Relaxed structures: Bi2MnFeO6

In Bi2MnFeO6, every Mn atom was replaced by Cr or Co. Each began in the structure of Bi2MnFeO6, and the atoms and the lattice relaxed within its symmetry.

Bi2CrFeO6 (R3), spin-polarized, not the ground state, relaxed in PBEsol (VASP):
{"group": "R3", "cell": {"a": 5.525, "c": 13.557}, "sites": [["Bi", "3a", 0, 0, 0.4943], ["Bi", "3a", 0, 0, 0.9911], ["Cr", "3a", 0, 0, 0.2156], ["Fe", "3a", 0, 0, 0.7213], ["O", "9b", 0.101, 0.3446, 0.2873], ["O", "9b", 0.1068, 0.7536, 0.79]]}
